Computed properties of AuAg2CuIn12 (Pmm2)

The starting structure is that of AgIn3 (I4/mmm), with 1/4 of the Ag replaced by Au and 1/4 of the Ag replaced by Cu in one ordered arrangement.

VASP relaxed the cell in r2SCAN, with PBE PAW potentials (Cu, Ag, In_d, Au), a 500 eV cutoff, Gaussian smearing of 0.1 eV. A copy was also relaxed with PBEsol (VASP) and the machine-learned potential PET-OMat-S.

Computing times, on virtual CPUs of a shared Intel Xeon server
Method | k-points | One run
r2SCAN (VASP) | 7×5×2 | not given
r2SCAN (GPAW) | 7×5×2 | 7.5 min on 8 CPUs
PBEsol (VASP) | 7×5×2 | not given
PET-OMat-S | n/a | under 1 s on 1 CPU
One run is the wall time to compute the 16-atom cell from scratch, at fixed geometry with those k-points, plus any analysis of its bands, orbitals and charges, which differs between methods.

A machine-learned potential finds that this structure, once disturbed, distorts and gains at least 10 meV per atom. The density of states is a broadened average over interpolated bands, and can be 20% or more from the value at the Fermi level itself.

The crystal is orthorhombic (Pmm2). Its primitive cell in fractional coordinates:
a, b, c = 4.682, 5.974, 14.001 Å; α, β, γ = 90°, 90°, 90°
Cu 0.625 0 0.5246
Ag 0.125 0 0.0222
Ag 0.125 0.5 0.7272
In 0.625 0.2411 0.7
In 0.625 0.2583 0.0426
In 0.125 0 0.8206
In 0.125 0.2415 0.213
In 0.125 0.2497 0.5371
In 0.625 0 0.3348
In 0.125 0.7503 0.5371
In 0.625 0.7589 0.7
In 0.625 0.5 0.4285
In 0.625 0.7417 0.0426
In 0.125 0.7585 0.213
In 0.125 0.5 0.9271
Au 0.625 0.5 0.2296

Property | r2SCAN | PBEsol | PET-OMat-S
Formation energy (eV/atom) | −0.029 | 0.004 | −0.008
Volume per atom (Å³) | 24.47 | 23.82 | 25.50
Density of states within 0.4 eV of E_F (states/eV per atom) | 0.33 | 0.35 | n/a

It has no band gap in r2SCAN, and the states at the Fermi level are mainly In p and In s.

At 0 K, PET-OMat-S finds it unstable, with imaginary vibration at the zone centre (down to 28i cm⁻¹).